Crystal record: Ru5Ni2 (R-3m)

The starting structure is that of Ru (Fm-3m), with 2/7 of the Ru replaced by Ni in one ordered arrangement.

How was it computed?
We optimised the atoms and lattice with plane-wave r2SCAN in our DFT code, keeping the symmetry. We then ran the hybrid HSE06 (our DFT code) on the result. For comparison we relaxed it with PBEsol (our DFT code) and the machine-learned potential PET-OMat-S.

Computing times, on virtual CPUs of a shared AMD EPYC server
Method | k-points | One run
r2SCAN (our DFT code) | 16×16×16 | 2.2 min on 2 CPUs
r2SCAN (VASP) | 16×16×16 | not given
PBEsol (our DFT code) | 16×16×16 | 80 s on 2 CPUs
r2SCAN (our DFT code, second run) | 16×16×16 | 61 s on 2 CPUs
HSE06 (our DFT code) | 15×15×15 | 88 s on 16 CPUs
HSE03 (our DFT code) | 15×15×15 | 76 s on 16 CPUs
PET-OMat-S | n/a | under 1 s on 1 CPU
One run is the wall time to compute the 7-atom cell from scratch, at fixed geometry with those k-points, plus any analysis of its bands, orbitals and charges, which differs between methods.

The properties listed below are for a state with no moment on Ni. HSE06 tends to make a metal's bands too wide and its moments too large, so a GGA is often nearer to measurement. The density of states is a broadened average over interpolated bands, and can be 20% or more from the value at the Fermi level itself.

Where are the atoms?
The crystal is trigonal (R-3m). Its primitive cell in POSCAR format:
Ru5Ni2
1.0
-2.6462 0 0
1.3231 -2.2917 0
1.3231 0.7639 14.8278
Ni Ru
2 5
Direct
0.8581 0.4291 0.2872
0.1419 0.5709 0.7128
0.7139 0.857 0.5709
0.2861 0.143 0.4291
0.4305 0.7153 0.1458
0 0 0
0.5695 0.2847 0.8542

What does the calculation predict?
Property | r2SCAN | HSE06 | PBEsol | PET-OMat-S
Formation energy (eV/atom) | 0.174 | n/a | 0.151 | 0.149
Volume per atom (Å³) | 12.85 | n/a | 12.69 | 13.12
Bulk modulus (GPa) | n/a | n/a | 298 | 254
Density of states at E_F (states/eV per atom) | 1.27 | 0.94 | 1.30 | n/a
Shear modulus (GPa) | n/a | n/a | 158 | 135
Debye temperature from elasticity (K) | n/a | n/a | 524 | 486
Highest phonon at Γ (cm⁻¹) | n/a | n/a | 255 | 238

It has no band gap in r2SCAN, and the states at the Fermi level are mainly Ru d and Ni d. It has none in HSE06 or HSE03 either.

What is known of its stability?
At 0 K, PBEsol finds no imaginary vibration at the zone centre. In r2SCAN it is unstable against its elements.